CoZnGe4 (I4/mcm)

The starting structure is that of LiRuSn4 (I4/mcm), with Ru replaced by Co, Li replaced by Zn, and Sn replaced by Ge.

Method
VASP relaxed the atoms and the lattice in PBE, with PBE PAW potentials (Co, Zn, Ge_d), a 520 eV cutoff, Gaussian smearing of 0.1 eV and 6×6×6 k-points along the computed cell's own vectors. The spins are collinear and spin–orbit coupling is left out, so no moment has an orbital part. An atom's moment is the part within a sphere round it, so the atoms' moments needn't add up to the cell's.

Computing times, on virtual CPUs of a shared Intel Xeon server
Method | k-points | Work | Runs | Total CPU time
PBE (VASP) | 6×6×6 | 1 cell of 12 atoms, relaxed | 6 | 3 h
A total includes any relaxation, mostly from another method's geometry, and further runs for band edges, spin states, other properties or references, whose cells and meshes can differ.

The PBE formation energy is against the pure elements, each relaxed by the same method, and has no fitted corrections. In a test on known compounds, such values lay typically 0.05 eV per atom from measured enthalpies, and over 0.18 in one case of ten.

Structure
The crystal is tetragonal (I4/mcm). Its 12-atom cell in JSON:
{"lattice_angstrom": [[-3.0698, 3.0698, 5.1917], [3.0698, -3.0698, 5.1917], [3.0698, 3.0698, -5.1917]], "species": ["Co", "Co", "Zn", "Zn", "Ge", "Ge", "Ge", "Ge", "Ge", "Ge", "Ge", "Ge"], "fractional": [[0.75, 0.75, 0.0], [0.25, 0.25, 0.0], [0.5, 0.5, 0.0], [0.0, 0.0, 0.0], [0.2054, 0.0121, 0.5], [0.0121, 0.5121, 0.8067], [0.7054, 0.2054, 0.1933], [0.2946, 0.7946, 0.8067], [0.9879, 0.4879, 0.1933], [0.7946, 0.9879, 0.5], [0.4879, 0.2946, 0.5], [0.5121, 0.7054, 0.5]]}

Spin moments in μB, in the same order of atoms:
PBE: 0.00 0.00 0.00 0.00 0.00 0.00 0.00 0.00 0.00 0.00 0.00 0.00

Results
Property | Method and value
Net spin moment of the 12-atom cell | PBE gives 0.00 μB
Formation energy | PBE gives 0.032 eV/atom
Volume | PBE gives 16.31 Å³ per atom

In PBE the state given has no atom with a moment of 0.1 μB or more, and no gap or one of under 0.1 eV. Its spins started with sizes of 2.5 μB on Co. The crystal was first relaxed from a start with parallel spins, and two other patterns of signs were then tried at that geometry. Both ended with much the same moments as the first. An order that wasn't tried may lie lower. The relaxation kept the symmetry of the atoms and their starting spins. Any distortions of under 0.02 Å were then averaged out.

As the formation energy is positive, the crystal is unstable against its elements in this method.